Crystal record: Cd2Pb2S2SeTe (Amm2)

This crystal was modelled from Cd4S2SeTe (Amm2; itself made from CdTe by substitution) by replacing 50% of the Cd by Hg in an ordered pattern, then replacing Hg by Pb.

VASP relaxed the cell in r2SCAN, with PBE PAW potentials (S, Se, Cd, Te, Pb_d), a 450 eV cutoff, Gaussian smearing of 0.02 eV. A copy was also relaxed with PBEsol (Quantum ESPRESSO).

Computing times, on virtual CPUs of a shared Intel Xeon server
Method | k-points | One run
r2SCAN (VASP) | 6×4×4 | not given
r2SCAN (GPAW) | 6×4×4 | 12 min on 8 CPUs
PBEsol (Quantum ESPRESSO) | 6×4×4 | not given
mBJ (VASP) | 6×4×4 | not given
HSE06 (PySCF) | 4×2×2 | not given
One run is the wall time to compute the 8-atom cell from scratch, at fixed geometry with those k-points, plus any analysis of its bands, orbitals and charges, which differs between methods.

An atom moved by 0.9 Å as the cell relaxed, so its bonds may not be those that it was built with. A machine-learned potential finds that this structure, once disturbed, distorts and gains at least 26 meV per atom. Spin-orbit coupling is left out of the properties listed below, though the crystal holds Pb and Te. The formation energy's elemental references include the S8 molecule.

The crystal is orthorhombic (Amm2). Its primitive cell in JSON:
{"lattice_angstrom": [[-4.3993, 0.0, 0.0], [0.0, 4.8879, -5.8977], [0.0, -4.8879, -5.8977]], "species": ["S", "S", "Se", "Pb", "Pb", "Cd", "Cd", "Te"], "fractional": [[0.0, 0.078, 0.6611], [0.0, 0.6611, 0.078], [0.5, 0.2021, 0.2021], [0.0, 0.0296, 0.0296], [0.0, 0.4135, 0.4135], [0.5, 0.5406, 0.9753], [0.5, 0.9753, 0.5406], [0.5, 0.5998, 0.5998]]}

Property | Method and value
Band gap (eV) | r2SCAN gives 1.05, PBEsol gives 0.64
Formation energy (eV/atom) | r2SCAN gives −0.543, PBEsol gives −0.384
Volume per atom (Å³) | r2SCAN gives 31.70, PBEsol gives 30.68
Harmonic-mean electron mass (m_e) | r2SCAN gives 0.399, PBEsol gives 0.358

In r2SCAN the gap is indirect; the valence edge is mainly S p, Se p and Pb s. mBJ in the program VASP disagrees on the band gap, giving 1.55 eV.

At 0 K, the machine-learned potential PET-OMat-S finds it unstable against strain.